Relaxed structures: CdZn2Te3

The Zn and Cd atoms of CdZn2Te3 were arranged in different patterns on the sites that they share. All patterns used one cell of 12 atoms with 6 of these sites, and the atoms and the lattice relaxed.

CdZn2Te3 (Cm), Cm order with 50% unlike pairs, relaxed in PBE (VASP):
{"group": "Cm", "cell": {"a": 16.613, "b": 4.459, "c": 10.655, "beta": 105.71}, "sites": [["Cd", "2a", 0.2203, 0.5, 0.9445], ["Cd", "2a", 0.2778, 0.5, 0.5514], ["Te", "2a", 0.0923, 0.5, 0.0763], ["Te", "2a", 0.1434, 0.5, 0.6705], ["Te", "2a", 0.263, 0, 0.382], ["Te", "2a", 0.3287, 0, 0.0148], ["Te", "2a", 0.4362, 0.5, 0.7425], ["Te", "2a", 0.4851, 0.5, 0.3468], ["Zn", "2a", 0.0511, 0, 0.6066], ["Zn", "2a", 0.1071, 0, 0.2227], ["Zn", "2a", 0.3919, 0, 0.2734], ["Zn", "2a", 0.4481, 0, 0.889]]}

CdZn2Te3 (Cm), Cm order with 39% unlike pairs, relaxed in PBE (VASP):
{"group": "Cm", "cell": {"a": 16.54, "b": 4.462, "c": 10.708, "beta": 105.74}, "sites": [["Cd", "2a", 0.2185, 0.5, 0.9405], ["Cd", "2a", 0.4456, 0, 0.8847], ["Te", "2a", 0.0981, 0.5, 0.0856], ["Te", "2a", 0.1503, 0.5, 0.6647], ["Te", "2a", 0.2635, 0, 0.4012], ["Te", "2a", 0.3232, 0, 0.0251], ["Te", "2a", 0.4302, 0.5, 0.716], ["Te", "2a", 0.4841, 0.5, 0.3441], ["Zn", "2a", 0.0554, 0, 0.5993], ["Zn", "2a", 0.1106, 0, 0.229], ["Zn", "2a", 0.2765, 0.5, 0.5476], ["Zn", "2a", 0.3888, 0, 0.2825]]}
